Relaxed structures: HfSiC2

In HfSiC2, one Si atom in 8 (site 2 of 2) was replaced by Al or Fe. All runs used one cell of 32 atoms, in which the atoms and the lattice relaxed.

Al substituting for Si (site 2 of 2) in HfSiC2 (P3m1), 1 in 8, relaxed in PBE (VASP):
{"group": "P3m1", "cell": {"a": 6.673, "c": 11.132}, "sites": [["Al", "1a", 0, 0, 0.1994], ["C", "1a", 0, 0, 0.0179], ["C", "1a", 0, 0, 0.4736], ["C", "1b", "1/3", "2/3", 0.7535], ["C", "1c", "2/3", "1/3", 0.2515], ["C", "3d", 0.0004, 0.5002, 0.0279], ["C", "3d", 0.1749, 0.3498, 0.2528], ["C", "3d", 0.3339, 0.1669, 0.7514], ["C", "3d", 0.5007, 0.0014, 0.4767], ["Hf", "1a", 0, 0, 0.676], ["Hf", "1b", "1/3", "2/3", 0.9497], ["Hf", "3d", 0.0003, 0.5001, 0.6765], ["Hf", "3d", 0.3344, 0.1672, 0.9477], ["Si", "1c", "2/3", "1/3", 0.4243], ["Si", "3d", 0.0032, 0.5016, 0.1978], ["Si", "3d", 0.1683, 0.3366, 0.4233]]}
